Relaxed structures: RuAl

In RuAl, one Ru atom in 16 was replaced by Be or Rh. All runs used one cell of 32 atoms, in which the atoms and the lattice relaxed.

Be substituting for Ru in RuAl (Pm-3m), 1 in 16, relaxed in r2SCAN:
{"group": "Fm-3m", "cell": {"a": 11.913}, "sites": [["Al", "32f", 0.1243, 0.1243, 0.3757], ["Al", "32f", 0.1274, 0.1274, 0.1274], ["Be", "4a", 0, 0, 0], ["Ru", "4b", 0, 0, 0.5], ["Ru", "8c", 0.25, 0.25, 0.25], ["Ru", "24d", 0, 0.25, 0.25], ["Ru", "24e", 0, 0, 0.2442]]}

Be substituting for Ru in RuAl (Pm-3m), 1 in 16, relaxed in PBEsol:
{"group": "Fm-3m", "cell": {"a": 11.888}, "sites": [["Al", "32f", 0.1243, 0.1243, 0.3757], ["Al", "32f", 0.127, 0.127, 0.127], ["Be", "4a", 0, 0, 0], ["Ru", "4b", 0, 0, 0.5], ["Ru", "8c", 0.25, 0.25, 0.25], ["Ru", "24d", 0, 0.25, 0.25], ["Ru", "24e", 0, 0, 0.2446]]}

Be substituting for Ru in RuAl (Pm-3m), 1 in 16, relaxed in r2SCAN+SOC:
{"group": "Fm-3m", "cell": {"a": 11.912}, "sites": [["Al", "32f", 0.1242, 0.1242, 0.3758], ["Al", "32f", 0.1273, 0.1273, 0.1273], ["Be", "4a", 0, 0, 0], ["Ru", "4b", 0, 0, 0.5], ["Ru", "8c", 0.25, 0.25, 0.25], ["Ru", "24d", 0, 0.25, 0.25], ["Ru", "24e", 0, 0, 0.244]]}

Be substituting for Ru in RuAl (Pm-3m), 1 in 16, relaxed in HSE06:
{"group": "Fm-3m", "cell": {"a": 11.876}, "sites": [["Al", "32f", 0.1245, 0.1245, 0.3755], ["Al", "32f", 0.1288, 0.1288, 0.1288], ["Be", "4a", 0, 0, 0], ["Ru", "4b", 0, 0, 0.5], ["Ru", "8c", 0.25, 0.25, 0.25], ["Ru", "24d", 0, 0.25, 0.25], ["Ru", "24e", 0, 0, 0.2425]]}

Rh substituting for Ru in RuAl (Pm-3m), 1 in 16, relaxed in r2SCAN:
{"group": "Fm-3m", "cell": {"a": 11.928}, "sites": [["Al", "32f", 0.1247, 0.1247, 0.3753], ["Al", "32f", 0.1254, 0.1254, 0.1254], ["Rh", "4a", 0, 0, 0], ["Ru", "4b", 0, 0, 0.5], ["Ru", "8c", 0.25, 0.25, 0.25], ["Ru", "24d", 0, 0.25, 0.25], ["Ru", "24e", 0, 0, 0.2494]]}

Rh substituting for Ru in RuAl (Pm-3m), 1 in 16, relaxed in PBEsol:
{"group": "Fm-3m", "cell": {"a": 11.903}, "sites": [["Al", "32f", 0.1248, 0.1248, 0.3752], ["Al", "32f", 0.1253, 0.1253, 0.1253], ["Rh", "4a", 0, 0, 0], ["Ru", "4b", 0, 0, 0.5], ["Ru", "8c", 0.25, 0.25, 0.25], ["Ru", "24d", 0, 0.25, 0.25], ["Ru", "24e", 0, 0, 0.2497]]}

Rh substituting for Ru in RuAl (Pm-3m), 1 in 16, relaxed in r2SCAN+SOC:
{"group": "Fm-3m", "cell": {"a": 11.927}, "sites": [["Al", "32f", 0.1247, 0.1247, 0.3753], ["Al", "32f", 0.1254, 0.1254, 0.1254], ["Rh", "4a", 0, 0, 0], ["Ru", "4b", 0, 0, 0.5], ["Ru", "8c", 0.25, 0.25, 0.25], ["Ru", "24d", 0, 0.25, 0.25], ["Ru", "24e", 0, 0, 0.2494]]}

Rh substituting for Ru in RuAl (Pm-3m), 1 in 16, relaxed in HSE06:
{"group": "Fm-3m", "cell": {"a": 11.886}, "sites": [["Al", "32f", 0.1245, 0.1245, 0.3755], ["Al", "32f", 0.1257, 0.1257, 0.1257], ["Rh", "4a", 0, 0, 0], ["Ru", "4b", 0, 0, 0.5], ["Ru", "8c", 0.25, 0.25, 0.25], ["Ru", "24d", 0, 0.25, 0.25], ["Ru", "24e", 0, 0, 0.2486]]}

Rh substituting for Ru in RuAl (Pm-3m), 1 in 16, relaxed in HISS:
{"group": "Fm-3m", "cell": {"a": 11.848}, "sites": [["Al", "32f", 0.1245, 0.1245, 0.3755], ["Al", "32f", 0.126, 0.126, 0.126], ["Rh", "4a", 0, 0, 0], ["Ru", "4b", 0, 0, 0.5], ["Ru", "8c", 0.25, 0.25, 0.25], ["Ru", "24d", 0, 0.25, 0.25], ["Ru", "24e", 0, 0, 0.2482]]}
